Magnetic moments of Li2Fe4OF8 (Cc)

The starting structure is Materials Project mp-849951.

Method
VASP relaxed the atoms and the lattice in PBE+U, with PBE PAW potentials (Li_sv, O, F, Fe_pv), a 520 eV cutoff, Gaussian smearing of 0.05 eV, U = 5.3 eV on Fe d and 5×5×2 k-points along the computed cell's own vectors. r2SCAN was run once at that geometry, with no U, from the same starting spins. The spins are collinear and spin–orbit coupling is left out, so no moment has an orbital part. An atom's moment is the part within a sphere round it, so the atoms' moments needn't add up to the cell's. In a test, such moments on V to Ni lay typically 0.2 to 0.4 μB from measured ordered moments. In a test, a search of spin orders like the one below ended with antiparallel spins for three in four known antiferromagnets, and with parallel ones for seven in eight ferromagnets.

Computing times, on virtual CPUs of a shared server
Method | k-points | Work | Runs | Total CPU time
PBE+U (VASP) | 5×5×2 | 1 cell of 30 atoms, relaxed | 7 | 42 h
r2SCAN (VASP) | 5×5×2 | 1 cell of 30 atoms, fixed geometry | 1 | 18 h
A total includes any relaxation, mostly from another method's geometry, and further runs for band edges, spin states, other properties or references, whose cells and meshes can differ.

The PBE+U formation energy is against the pure elements, each relaxed by the same method but with no U on Fe. It includes the fitted corrections of Wang et al. (2021) that the Materials Project uses: −0.687 eV for each O, −0.462 eV for each F and −2.256 eV for each Fe. In a test on known compounds, such values lay typically 0.05 eV per atom from measured enthalpies, and over 0.18 in one case of ten. It doesn't show whether the crystal is stable against other compounds.

Structure
The crystal is monoclinic, Cc (No. 9), with a = 9.390 Å, b = 5.247 Å, c = 14.451 Å, β = 91.9°. These and the sites are of the conventional cell, and the computed one has 30 atoms.

Element | Site | Position | Spin moment in PBE+U (μB) | Spin moment in r2SCAN (μB)
Li | 4a | 0.0021, 0.0229, 0.8394 | 0.00 | 0.00
Li | 4a | 0.4941, 0.5405, 0.1280 | 0.00 | 0.00
O | 4a | 0.3310, 0.7333, 0.0791 | 0.03 | 0.05
F | 4a | 0.4998, 0.2251, 0.7503 | 0.00 | 0.00
F | 4a | 0.4871, 0.1887, 0.0860 | 0.01 | 0.02
F | 4a | 0.3441, 0.3012, 0.2605 | 0.00 | 0.01
F | 4a | 0.1714, 0.1770, 0.0867 | 0.01 | 0.01
F | 4a | 0.3235, 0.6446, 0.4180 | −0.01 | 0.00
F | 4a | 0.1555, 0.1840, 0.7573 | −0.01 | −0.02
F | 4a | 0.1615, 0.1669, 0.4096 | −0.02 | −0.03
F | 4a | 0.0257, 0.6237, 0.4215 | −0.01 | −0.02
Fe | 4a | 0.3282, 0.0199, 0.6834 | 3.75 | 3.64
Fe | 4a | 0.3375, 0.0129, 0.9851 | 3.75 | 3.64
Fe | 4a | 0.1679, 0.4753, 0.3179 | −3.77 | −3.68
Fe | 4a | 0.1738, 0.5361, 0.0273 | −3.74 | −3.61

Results
Property | Method and value
Net spin moment of the 30-atom cell | PBE+U gives 0.00 μB, r2SCAN gives 0.00 μB
Formation energy | PBE+U gives −2.559 eV/atom
Volume | PBE+U gives 11.86 Å³ per atom

In PBE+U the state given has antiparallel spins that cancel, and a gap at the computed k-points. Its spins started with sizes of 5 μB on Fe. The crystal was first relaxed from a start with parallel spins, and two other patterns of signs were then tried at that geometry. The lower lay 18 meV per atom of Fe below the first state, so it was relaxed in its turn and is the one given. The first had parallel spins, with a net moment of 32.00 μB for this cell. An order that wasn't tried may lie lower. The relaxation kept the symmetry of the atoms and their starting spins. Any distortions of under 0.02 Å were then averaged out.